Relaxed structures: Cs2Na3LiAs2

In Cs2Na3LiAs2, one Na atom in 12 (next to 3 As, 1 Li and 2 Na) was replaced by Mg, K or Pb. All runs used one cell of 32 atoms, in which the atoms and the lattice relaxed.

Cs2Na3LiAs2 (Pm), relaxed in r2SCAN:
{"group": "Pm", "cell": {"a": 7.167, "b": 4.974, "c": 7.25, "beta": 90.86}, "sites": [["As", "1a", 0.5172, 0, 0.2346], ["As", "1b", 0.9981, 0.5, 0.581], ["Cs", "1a", 0.9964, 0, 0.0049], ["Cs", "1b", 0.5117, 0.5, 0.8377], ["Li", "1b", 0.7082, 0.5, 0.3328], ["Na", "1a", 0.2185, 0, 0.5212], ["Na", "1a", 0.7994, 0, 0.5156], ["Na", "1b", 0.301, 0.5, 0.3056]]}

Cs2Na3LiAs2 (Pm), relaxed in PBEsol:
{"group": "Pm", "cell": {"a": 6.969, "b": 4.956, "c": 7.266, "beta": 90.97}, "sites": [["As", "1a", 0.5181, 0, 0.2239], ["As", "1b", 0.9977, 0.5, 0.5923], ["Cs", "1a", 0.9979, 0, 0.9992], ["Cs", "1b", 0.5119, 0.5, 0.8427], ["Li", "1b", 0.7117, 0.5, 0.3305], ["Na", "1a", 0.2252, 0, 0.5238], ["Na", "1a", 0.7941, 0, 0.5174], ["Na", "1b", 0.2939, 0.5, 0.3035]]}

Cs2Na3LiAs2 (Pm), relaxed in r2SCAN+rVV10:
{"group": "Pm", "cell": {"a": 7.119, "b": 4.945, "c": 7.154, "beta": 91.07}, "sites": [["As", "1a", 0.5166, 0, 0.2328], ["As", "1b", 0.9992, 0.5, 0.5833], ["Cs", "1a", 0.9963, 0, 0.0064], ["Cs", "1b", 0.5122, 0.5, 0.8352], ["Li", "1b", 0.7075, 0.5, 0.3313], ["Na", "1a", 0.2211, 0, 0.5245], ["Na", "1a", 0.7995, 0, 0.5177], ["Na", "1b", 0.2982, 0.5, 0.3022]]}

Cs2Na3LiAs2 (Pm), relaxed in HISS:
{"group": "Pm", "cell": {"a": 7.147, "b": 4.976, "c": 7.243, "beta": 90.83}, "sites": [["As", "1a", 0.5177, 0, 0.2323], ["As", "1b", 0.9974, 0.5, 0.5828], ["Cs", "1a", 0.9967, 0, 0.0042], ["Cs", "1b", 0.5121, 0.5, 0.839], ["Li", "1b", 0.7087, 0.5, 0.3325], ["Na", "1a", 0.218, 0, 0.5211], ["Na", "1a", 0.7986, 0, 0.5156], ["Na", "1b", 0.3012, 0.5, 0.3059]]}

Mg substituting for Na (next to 3 As, 1 Li and 2 Na) in Cs2Na3LiAs2 (Pm), 1 in 12, relaxed in r2SCAN:
32
Lattice="-6.9506 0 -7.4641 7.086 0 -7.4502 7.0183 -9.9901 0.007" pbc="T T T"
As 3.806 -4.975 -13.15
Na 2.262 -2.439 -12.608
Li 5.211 -7.493 -12.54
Na 1.621 -4.985 -11.068
Na 1.623 -0.069 -10.971
Na 5.663 -9.882 -10.941
Na 5.663 -5.104 -10.941
As 7.273 -7.493 -10.728
As 0.045 -2.496 -10.564
Cs 3.56 -7.493 -8.701
Cs 10.725 -7.493 -8.662
Cs 3.655 -2.555 -8.594
Cs -3.363 -2.44 -8.601
Cs 0.057 -5.054 -7.531
Cs 0.046 0.001 -7.355
Cs 7.065 -4.996 -7.348
As 3.5 -9.723 -5.723
As 3.5 -5.262 -5.723
As 3.738 -0.02 -5.693
Na 9.229 -7.493 -5.168
Na 2.194 -2.556 -5.151
Mg 2.193 -7.493 -5.041
Li 5.049 -7.493 -5.037
Li -1.84 -2.831 -4.925
Li 5.178 -2.164 -4.918
Na 5.518 -4.97 -3.673
Na -1.5 -0.025 -3.68
Na 1.554 -0.01 -3.611
Na 1.555 -4.926 -3.514
As 7.005 -7.493 -3.24
As -0.023 -2.499 -3.107
Cs 7.007 -9.931 -0.067

Mg substituting for Na (next to 3 As, 1 Li and 2 Na) in Cs2Na3LiAs2 (Pm), 1 in 12, relaxed in PBEsol:
32
Lattice="-6.697 0 -7.5064 6.8416 0 -7.5055 6.7693 -9.9611 0.0004" pbc="T T T"
As 3.698 -4.943 -13.328
Li 5.194 -7.471 -12.667
Na 2.136 -2.417 -12.705
Na 1.613 -4.963 -11.154
Na 5.43 -9.841 -11.019
Na 5.43 -5.101 -11.019
Na 1.636 -0.055 -11.012
As 7.035 -7.471 -10.6
As 0.05 -2.477 -10.53
Cs 3.411 -7.471 -8.668
Cs 10.383 -7.471 -8.673
Cs 3.532 -2.564 -8.587
Cs -3.238 -2.417 -8.587
Cs 0.06 -4.997 -7.667
Cs 6.837 -9.922 -7.456
Cs 6.837 -5.02 -7.456
As 3.361 -9.693 -5.843
As 3.361 -5.249 -5.843
As 3.626 -0.037 -5.822
Na 8.92 -7.471 -5.206
Na 2.063 -2.564 -5.199
Mg 1.96 -7.471 -5.148
Li 4.851 -7.471 -5.079
Li -1.737 -2.809 -4.964
Li 5.032 -2.171 -4.964
Na 5.295 -4.945 -3.723
Na -1.474 -0.036 -3.723
Na 1.54 -0.018 -3.648
Na 1.563 -4.926 -3.506
As 6.753 -7.471 -3.195
As -0.022 -2.503 -3.024
Cs 6.757 -9.945 -0.16

Mg substituting for Na (next to 3 As, 1 Li and 2 Na) in Cs2Na3LiAs2 (Pm), 1 in 12, relaxed in r2SCAN+rVV10:
32
Lattice="-6.8818 0 -7.3422 7.042 0 -7.3528 6.9619 -9.8925 -0.0053" pbc="T T T"
As 3.765 -4.921 -12.99
Na 2.186 -2.424 -12.483
Li 5.142 -7.419 -12.383
Na 1.65 -4.931 -10.877
Na 5.659 -9.818 -10.847
Na 5.659 -5.02 -10.847
Na 1.674 -0.081 -10.765
As 7.235 -7.419 -10.608
As 0.063 -2.474 -10.386
Cs 3.604 -7.419 -8.618
Cs 10.651 -7.419 -8.556
Cs 3.646 -2.554 -8.498
Cs -3.315 -2.393 -8.493
Cs 0.068 -9.824 -7.369
Cs 0.068 -5.015 -7.369
Cs 7.012 -4.947 -7.267
Cs 0.05 0 -7.261
As 3.515 -9.654 -5.635
As 3.515 -5.184 -5.635
As 3.685 -0.026 -5.642
Na 9.105 -7.419 -5.139
Na 2.106 -2.522 -5.136
Mg 2.216 -7.419 -4.975
Li 5.071 -7.419 -4.965
Li -1.874 -2.699 -4.878
Li 5.088 -2.247 -4.883
Na 5.5 -4.937 -3.566
Na -1.462 -0.009 -3.561
Na 1.57 -0.015 -3.53
Na 1.594 -4.866 -3.418
As 6.98 -7.419 -3.127
As -0.017 -2.473 -3.038

Mg substituting for Na (next to 3 As, 1 Li and 2 Na) in Cs2Na3LiAs2 (Pm), 1 in 12, relaxed in HSE06:
32
Lattice="-6.9689 0 -7.5126 7.1212 0 -7.5139 7.0451 -10.0815 -0.0007" pbc="T T T"
As 3.858 -5.035 -13.24
Na 2.336 -2.463 -12.672
Li 5.272 -7.561 -12.623
Na 1.604 -5.025 -11.181
Na 1.612 -0.071 -11.108
Na 5.691 -9.938 -10.989
Na 5.691 -5.185 -10.989
As 7.335 -7.561 -10.771
As 0.054 -2.51 -10.626
Cs 3.521 -7.561 -8.735
Cs 10.784 -7.561 -8.738
Cs 3.691 -2.574 -8.608
Cs -3.354 -2.467 -8.608
Cs 0.062 -5.091 -7.609
Cs 7.129 -10.055 -7.407
Cs 7.129 -5.067 -7.407
As 3.47 -9.783 -5.817
As 3.47 -5.339 -5.817
As 3.782 -0.005 -5.727
Na 9.304 -7.561 -5.175
Na 2.26 -2.578 -5.159
Mg 2.184 -7.561 -5.08
Li 5.035 -7.561 -5.091
Li -1.776 -2.959 -4.952
Li 5.269 -2.082 -4.953
Na 5.518 -4.986 -3.781
Na -1.527 -0.055 -3.78
Na 1.528 -0.016 -3.668
Na 1.536 -4.969 -3.594
As 7.003 -7.561 -3.3
As -0.022 -2.531 -3.113
Cs 7.031 -10.032 -0.097

K substituting for Na (next to 3 As, 1 Li and 2 Na) in Cs2Na3LiAs2 (Pm), 1 in 12, relaxed in r2SCAN:
32
Lattice="-7.1311 0 -7.1257 7.3989 0 -7.2277 7.265 -9.9573 -0.051" pbc="T T T"
As 3.968 -4.996 -12.633
Na 2.454 -2.495 -12.135
Li 5.323 -7.468 -11.979
Na 9.126 -9.852 -10.684
Na 6.068 -4.967 -10.706
Na -1.197 -0.012 -10.655
Na 1.83 -4.983 -10.519
As 7.414 -7.468 -10.183
As 0.227 -2.472 -10.208
Cs 4.076 -7.468 -8.451
Cs 11.165 -7.468 -8.383
Cs 3.853 -2.489 -8.375
Cs -3.412 -2.49 -8.324
Cs 7.402 -9.942 -7.178
Cs 7.402 -4.994 -7.178
Cs -0.039 -4.653 -7.15
Cs 7.226 -0.325 -7.201
K 1.815 -7.468 -5.752
As 11.099 -9.94 -5.508
As 3.92 -4.928 -5.508
As -3.345 -0.051 -5.457
Na 9.509 -7.468 -4.977
Na 2.32 -2.484 -4.959
Li 5 -7.468 -4.771
Li 5.228 -2.541 -4.779
Li -2.037 -2.438 -4.728
Na 5.974 -9.926 -3.543
Na 1.727 -5.084 -3.457
Na 5.974 -5.01 -3.543
Na 8.961 -9.953 -3.393
As 0.093 -2.507 -3.031
As 7.354 -7.468 -2.842

K substituting for Na (next to 3 As, 1 Li and 2 Na) in Cs2Na3LiAs2 (Pm), 1 in 12, relaxed in PBEsol:
32
Lattice="-6.9133 0 -7.1824 7.1624 0 -7.2748 7.0379 -9.9358 -0.0462" pbc="T T T"
As 3.848 -4.987 -12.81
Na 2.318 -2.491 -12.232
Li 5.152 -7.452 -12.061
Na 5.836 -4.958 -10.768
Na 8.883 -9.842 -10.728
Na -1.202 -0.01 -10.721
Na 1.808 -4.978 -10.598
As 7.174 -7.452 -10.161
As 0.202 -2.468 -10.193
Cs 3.91 -7.452 -8.454
Cs 10.819 -7.452 -8.387
Cs 3.731 -2.479 -8.394
Cs -3.307 -2.489 -8.348
Cs 7.171 -9.925 -7.271
Cs 7.171 -4.978 -7.271
Cs 0 -4.669 -7.255
Cs 7.038 -0.299 -7.301
K 1.723 -7.452 -5.689
As 10.762 -9.917 -5.628
As 3.795 -4.911 -5.63
As -3.243 -0.056 -5.584
Na 9.142 -7.452 -5.044
Na 2.193 -2.476 -5.003
Li 4.904 -7.452 -4.813
Li 5.09 -2.521 -4.843
Li -1.948 -2.447 -4.796
Na 5.732 -9.918 -3.551
Na 5.732 -4.986 -3.551
Na 1.72 -5.062 -3.453
Na 8.721 -9.926 -3.416
As 0.077 -2.5 -2.964
As 7.095 -7.452 -2.826

K substituting for Na (next to 3 As, 1 Li and 2 Na) in Cs2Na3LiAs2 (Pm), 1 in 12, relaxed in r2SCAN+rVV10:
32
Lattice="-7.2399 0 -6.9899 7.4703 0 -7.0486 7.3551 -9.8085 -0.0294" pbc="T T T"
As 3.96 -4.925 -12.316
Na 2.46 -2.469 -11.88
Li 5.338 -7.356 -11.749
Na 9.208 -9.634 -10.487
Na 6.118 -4.872 -10.468
Na -1.237 -0.032 -10.438
Na 1.9 -4.877 -10.112
As 7.476 -7.356 -10.023
As 0.193 -2.461 -10.04
Cs 4.214 -7.356 -8.297
Cs 11.337 -7.356 -8.154
Cs -3.456 -2.517 -8.189
Cs 3.899 -2.387 -8.218
Cs 7.515 -9.776 -7.017
Cs 7.515 -4.937 -7.017
Cs -0.123 -4.402 -6.92
Cs 7.232 -0.503 -6.949
K 1.582 -7.356 -5.999
As 3.966 -4.878 -5.369
As 11.2 -9.788 -5.326
As -3.389 -0.026 -5.34
Na 2.345 -2.435 -4.861
Li 4.503 -7.356 -4.83
Na 9.613 -7.356 -4.715
Li 5.264 -2.616 -4.615
Li -2.091 -2.288 -4.585
Na 6.168 -9.564 -3.488
Na 6.168 -5.149 -3.488
Na 1.738 -5.078 -3.439
Na 1.785 -0.027 -3.092
As 0.078 -2.443 -3.021
As 7.694 -7.356 -2.339

K substituting for Na (next to 3 As, 1 Li and 2 Na) in Cs2Na3LiAs2 (Pm), 1 in 12, relaxed in HISS:
32
Lattice="-7.1337 0 -7.1292 7.3812 0 -7.2109 7.2574 -9.9616 -0.0409" pbc="T T T"
As 3.951 -4.996 -12.636
Na 2.438 -2.494 -12.117
Li 5.301 -7.471 -11.963
Na 9.095 -9.854 -10.656
Na 6.04 -4.964 -10.692
Na -1.217 -0.016 -10.651
Na 1.807 -4.985 -10.511
As 7.378 -7.471 -10.155
As 0.204 -2.475 -10.19
Cs 4.063 -7.471 -8.441
Cs 11.16 -7.471 -8.351
Cs 3.837 -2.493 -8.354
Cs -3.42 -2.488 -8.313
Cs 7.39 -9.942 -7.166
Cs 7.39 -5.001 -7.166
Cs 7.211 -0.33 -7.185
Cs -0.046 -4.65 -7.144
K 1.807 -7.471 -5.731
As 11.084 -9.946 -5.507
As 3.915 -4.935 -5.505
As -3.342 -0.046 -5.464
Na 9.499 -7.471 -4.958
Na 2.315 -2.487 -4.947
Li 4.974 -7.471 -4.778
Li 5.219 -2.556 -4.772
Li -2.039 -2.424 -4.731
Na 5.961 -9.92 -3.527
Na 5.961 -5.022 -3.527
Na 8.941 -9.957 -3.381
Na 1.714 -5.088 -3.445
As 0.08 -2.506 -3.02
As 7.348 -7.471 -2.811

K substituting for Na (next to 3 As, 1 Li and 2 Na) in Cs2Na3LiAs2 (Pm), 1 in 12, relaxed in HSE06:
32
Lattice="-7.1435 0 -7.1782 7.3814 0 -7.2506 7.2624 -9.985 -0.0362" pbc="T T T"
As 3.951 -5.008 -12.714
Na 2.435 -2.5 -12.181
Li 5.305 -7.489 -12.03
Na 6.036 -4.977 -10.757
Na 9.093 -9.887 -10.715
Na -1.226 -0.016 -10.721
Na 1.793 -4.999 -10.597
As 0.194 -2.482 -10.252
As 7.374 -7.489 -10.205
Cs 4.046 -7.489 -8.495
Cs 11.16 -7.489 -8.397
Cs -3.434 -2.486 -8.367
Cs 3.828 -2.507 -8.404
Cs 7.388 -9.961 -7.196
Cs 7.388 -5.017 -7.196
Cs -0.044 -4.665 -7.194
Cs 7.219 -0.327 -7.23
K 1.823 -7.489 -5.719
As 11.095 -9.969 -5.535
As 3.914 -4.94 -5.536
As -3.348 -0.052 -5.5
Na 9.511 -7.489 -4.982
Na 2.316 -2.492 -4.967
Li 5.006 -7.489 -4.793
Li 5.221 -2.556 -4.798
Li -2.041 -2.437 -4.762
Na 5.948 -9.953 -3.545
Na 1.712 -5.09 -3.464
Na 5.948 -5.025 -3.545
Na 8.937 -9.979 -3.418
As 0.075 -2.511 -3.038
As 7.336 -7.489 -2.86

Pb substituting for Na (next to 3 As, 1 Li and 2 Na) in Cs2Na3LiAs2 (Pm), 1 in 12, spin-polarized, relaxed in r2SCAN:
32
Lattice="-6.8152 0 -7.5565 6.982 0 -7.5739 6.8986 -10.0503 -0.0087" pbc="T T T"
As 3.827 -5.004 -13.347
Na 2.245 -2.481 -12.775
Li 5.379 -7.538 -12.681
Na 1.652 -5.03 -11.267
Na 5.584 -9.958 -11.057
Na 5.584 -5.118 -11.057
Na 1.678 -0.007 -11.139
As 0.111 -2.495 -10.699
As 7.095 -7.538 -10.433
Cs 3.4 -7.538 -8.756
Cs 10.625 -7.538 -8.771
Cs -3.284 -2.516 -8.701
Cs 3.615 -2.509 -8.71
Cs 0.069 -4.948 -7.743
Cs 6.975 -9.952 -7.442
Cs 6.975 -5.123 -7.442
As 3.486 -9.967 -5.896
As 3.486 -5.109 -5.896
As 3.744 -0.021 -5.781
Pb 1.697 -7.538 -5.423
Na 9.208 -7.538 -5.232
Na 2.161 -2.544 -5.21
Li 4.686 -7.538 -5.056
Li -1.777 -2.84 -4.989
Li 5.122 -2.185 -4.998
Na 5.475 -4.979 -3.823
Na -1.424 -0.046 -3.815
Na 8.467 -10.045 -3.71
Na 1.595 -5.019 -3.574
As 6.856 -7.538 -3.402
As 0.028 -2.53 -3.133
Cs -0.014 -0.077 -0.178

Pb substituting for Na (next to 3 As, 1 Li and 2 Na) in Cs2Na3LiAs2 (Pm), 1 in 12, spin-polarized, relaxed in PBEsol:
32
Lattice="-6.6651 0 -7.5235 6.828 0 -7.5406 6.7466 -9.9935 -0.0086" pbc="T T T"
As 3.737 -4.968 -13.366
Li 5.269 -7.495 -12.689
Na 2.142 -2.452 -12.742
Na 1.656 -4.99 -11.19
Na 5.434 -9.883 -11.029
Na 5.434 -5.107 -11.029
Na 1.696 -0.011 -11.049
As 0.095 -2.471 -10.583
As 6.974 -7.495 -10.382
Cs 3.328 -7.495 -8.696
Cs 10.407 -7.495 -8.703
Cs -3.204 -2.476 -8.633
Cs 3.543 -2.521 -8.642
Cs 0.068 -4.932 -7.725
Cs 6.827 -9.906 -7.454
Cs 6.827 -5.084 -7.454
As 3.411 -9.879 -5.909
As 3.411 -5.111 -5.909
As 3.656 -0.028 -5.834
Pb 1.628 -7.495 -5.416
Na 8.958 -7.495 -5.221
Na 2.06 -2.544 -5.21
Li 4.613 -7.495 -5.036
Li -1.736 -2.809 -4.976
Li 5.011 -2.188 -4.985
Na 5.332 -4.948 -3.777
Na -1.415 -0.048 -3.768
Na 1.574 -0.006 -3.658
Na 1.614 -4.986 -3.517
As 6.708 -7.495 -3.287
As 0.014 -2.526 -3.051
Cs -0.014 -0.064 -0.193

Pb substituting for Na (next to 3 As, 1 Li and 2 Na) in Cs2Na3LiAs2 (Pm), 1 in 12, spin-polarized, relaxed in r2SCAN+rVV10:
32
Lattice="-6.7511 0 -7.4779 6.9271 0 -7.5049 6.8391 -9.974 -0.0135" pbc="T T T"
As 3.792 -4.967 -13.242
Na 2.192 -2.47 -12.678
Li 5.314 -7.48 -12.58
Na 1.67 -4.992 -11.131
Na 5.554 -9.894 -10.975
Na 5.554 -5.067 -10.975
Na 1.707 -0.016 -11.004
As 0.118 -2.476 -10.577
As 7.05 -7.48 -10.333
Cs 3.392 -7.48 -8.676
Cs 10.544 -7.48 -8.688
Cs -3.245 -2.494 -8.62
Cs 3.594 -2.493 -8.634
Cs 0.073 -4.908 -7.662
Cs 6.919 -9.901 -7.394
Cs 6.919 -5.06 -7.394
As 3.479 -9.912 -5.842
As 3.479 -5.049 -5.842
As 3.704 -0.02 -5.75
Pb 1.685 -7.48 -5.368
Na 9.09 -7.48 -5.216
Na 2.104 -2.517 -5.187
Li 4.665 -7.48 -5.01
Li -1.795 -2.764 -4.952
Li 5.044 -2.223 -4.965
Na 5.44 -4.949 -3.761
Na 8.421 -9.969 -3.653
Na -1.399 -0.038 -3.747
Na 1.619 -4.971 -3.512
As 6.811 -7.48 -3.327
As 0.03 -2.511 -3.085
Cs -0.015 -0.079 -0.171

Pb substituting for Na (next to 3 As, 1 Li and 2 Na) in Cs2Na3LiAs2 (Pm), 1 in 12, spin-polarized, relaxed in HISS:
32
Lattice="-6.7831 0 -7.5236 6.9776 0 -7.5666 6.8803 -10.0809 -0.0215" pbc="T T T"
As 3.849 -5.016 -13.33
Na 2.279 -2.484 -12.746
Li 5.445 -7.561 -12.644
Na 1.656 -5.043 -11.252
Na 1.674 -0.015 -11.121
Na 5.575 -9.978 -11.012
Na 5.575 -5.144 -11.012
As 0.129 -2.505 -10.656
As 7.093 -7.561 -10.403
Cs 10.609 -7.561 -8.765
Cs 3.371 -7.561 -8.719
Cs -3.26 -2.537 -8.659
Cs 3.62 -2.503 -8.681
Cs 0.085 -4.986 -7.725
Cs 6.967 -9.957 -7.425
Cs 6.968 -5.164 -7.425
As 3.468 -9.983 -5.921
As 3.468 -5.138 -5.921
As 3.752 -0.025 -5.785
Pb 1.726 -7.561 -5.385
Na 9.229 -7.561 -5.226
Na 2.181 -2.557 -5.201
Li 4.682 -7.561 -5.054
Li -1.735 -2.888 -4.976
Li 5.145 -2.152 -4.998
Na 5.455 -4.987 -3.847
Na -1.425 -0.054 -3.826
Na 8.44 -10.078 -3.729
Na 1.577 -5.026 -3.576
As 6.842 -7.561 -3.417
As 0.032 -2.536 -3.111
Cs -0.012 -0.054 -0.18

Pb substituting for Na (next to 3 As, 1 Li and 2 Na) in Cs2Na3LiAs2 (Pm), 1 in 12, spin-polarized, relaxed in HSE06:
32
Lattice="-6.8165 0 -7.54 7.003 0 -7.5752 6.9097 -10.0913 -0.0176" pbc="T T T"
As 3.855 -5.018 -13.353
Na 2.276 -2.49 -12.76
Li 5.443 -7.568 -12.658
Na 1.659 -5.05 -11.272
Na 5.601 -9.997 -11.051
Na 5.601 -5.14 -11.051
Na 1.68 -0.018 -11.136
As 0.121 -2.509 -10.681
As 7.111 -7.568 -10.423
Cs 10.648 -7.568 -8.783
Cs 3.401 -7.568 -8.74
Cs -3.28 -2.532 -8.687
Cs 3.63 -2.514 -8.704
Cs 0.08 -4.973 -7.719
Cs 6.993 -9.97 -7.426
Cs 6.993 -5.167 -7.426
As 3.491 -10.006 -5.916
As 3.491 -5.131 -5.916
As 3.762 -0.027 -5.795
Pb 1.728 -7.568 -5.394
Na 9.267 -7.568 -5.224
Na 2.183 -2.556 -5.203
Li 4.699 -7.568 -5.056
Li -1.767 -2.859 -4.987
Li 5.143 -2.187 -5.005
Na 5.481 -4.995 -3.842
Na -1.428 -0.05 -3.824
Na 8.476 -10.087 -3.732
Na 1.586 -5.027 -3.579
As 6.871 -7.568 -3.422
As 0.028 -2.537 -3.123
Cs -0.013 -0.073 -0.161
